Relaxed structures: Al4PAs3

In Al4PAs3, one As atom in 12 (site 2 of 2) was replaced by Sn or Sb. All runs used one cell of 32 atoms, in which the atoms and the lattice relaxed.

Sn substituting for As (site 2 of 2) in Al4PAs3 (Amm2), 1 in 12, relaxed in PBEsol (GPAW):
{"group": "Imm2", "cell": {"a": 7.948, "b": 15.989, "c": 11.433}, "sites": [["Al", "4c", 0.2353, 0.5, 0.2598], ["Al", "4c", 0.2455, 0, 0.2474], ["Al", "4d", 0, 0.1253, 0.0068], ["Al", "4d", 0, 0.1303, 0.487], ["Al", "4d", 0, 0.3735, 0.5056], ["Al", "4d", 0, 0.3746, 0.0045], ["Al", "8e", 0.2465, 0.2523, 0.2461], ["As", "2b", 0, 0.5, 0.6255], ["As", "4d", 0, 0.2474, 0.6245], ["As", "8e", 0.2441, 0.3732, 0.8695], ["As", "8e", 0.2478, 0.3732, 0.3798], ["P", "2a", 0, 0, 0.1252], ["P", "2b", 0, 0.5, 0.1247], ["P", "4d", 0, 0.2508, 0.125], ["Sn", "2a", 0, 0, 0.6215]]}

Sb substituting for As (site 2 of 2) in Al4PAs3 (Amm2), 1 in 12, relaxed in PBEsol (GPAW):
{"group": "Imm2", "cell": {"a": 8.014, "b": 16.006, "c": 11.311}, "sites": [["Al", "4c", 0.2335, 0.5, 0.2549], ["Al", "4c", 0.2448, 0, 0.2473], ["Al", "4d", 0, 0.125, 0.0051], ["Al", "4d", 0, 0.1314, 0.4905], ["Al", "4d", 0, 0.3745, 0.5035], ["Al", "4d", 0, 0.3747, 0.0045], ["Al", "8e", 0.2455, 0.2514, 0.2467], ["As", "2b", 0, 0.5, 0.6263], ["As", "4d", 0, 0.2496, 0.6258], ["As", "8e", 0.2461, 0.3738, 0.8717], ["As", "8e", 0.2483, 0.374, 0.3783], ["P", "2a", 0, 0, 0.1249], ["P", "2b", 0, 0.5, 0.1245], ["P", "4d", 0, 0.2503, 0.1248], ["Sb", "2a", 0, 0, 0.6245]]}
